Tetragonal Zr4TaN4 from first principles

The starting structure is a calculated one from the Alexandria database (agm006044930).

Method
Structure relaxed by r2SCAN in our DFT code. Also run on that structure: the hybrid HSE06 (our DFT code). Relaxed separately: PBEsol (our DFT code) and the machine-learned potential PET-MAD-S 1.6.

Computing times, on virtual CPUs of a shared AMD EPYC server
Method | k-points | One run
r2SCAN (our DFT code) | 8×8×8 | 60 s on 1 CPU
r2SCAN (VASP) | 8×8×8 | not given
PBEsol (our DFT code) | 8×8×8 | 39 s on 1 CPU
r2SCAN+SOC (our DFT code) | 8×8×8 | 54 s on 2 CPUs
HISS (our DFT code) | 8×8×8 | 43 s on 8 CPUs
HSE06 (our DFT code) | 8×8×8 | 43 s on 8 CPUs
PET-MAD-S 1.6 | n/a | under 1 s on 1 CPU
One run is the wall time to compute the 9-atom cell from scratch, at fixed geometry with those k-points, plus any analysis of its bands, orbitals and charges, which differs between methods.

HSE06 tends to make a metal's bands too wide and its moments too large, so a GGA is often nearer to measurement. The density of states is a broadened average over interpolated bands, and can be 20% or more from the value at the Fermi level itself.

Structure
data_Zr4TaN4
_symmetry_space_group_name_H-M 'I4/m'
_symmetry_Int_Tables_number 87
_cell_length_a 7.087
_cell_length_b 7.087
_cell_length_c 4.638
_cell_angle_alpha 90
_cell_angle_beta 90
_cell_angle_gamma 90
loop_
_atom_site_label
_atom_site_fract_x
_atom_site_fract_y
_atom_site_fract_z
N1 0.0977 0.2955 0
Zr1 0.4006 0.1986 0
Ta1 0 0 0

Stability
At 0 K, PBEsol finds no imaginary vibration at the zone centre.

Properties
Property | Method and value
Formation energy (eV/atom) | r2SCAN gives −1.670, PBEsol gives −1.676, PET-MAD-S 1.6 gives −1.713
Volume per atom (Å³) | r2SCAN gives 12.94, PBEsol gives 12.68, PET-MAD-S 1.6 gives 13.00
Bulk modulus (GPa) | PBEsol gives 247, PET-MAD-S 1.6 gives 213
Density of states at E_F (states/eV per atom) | r2SCAN gives 0.28, HSE06 gives 0.22, PBEsol gives 0.31
Shear modulus (GPa) | PBEsol gives 143, PET-MAD-S 1.6 gives 126
Debye temperature from elasticity (K) | PBEsol gives 573, PET-MAD-S 1.6 gives 540
Highest phonon at Γ (cm⁻¹) | PBEsol gives 583, PET-MAD-S 1.6 gives 541

It has no band gap in r2SCAN, and the states at the Fermi level are mainly Zr d and Ta d. It has none in HISS or HSE06 either.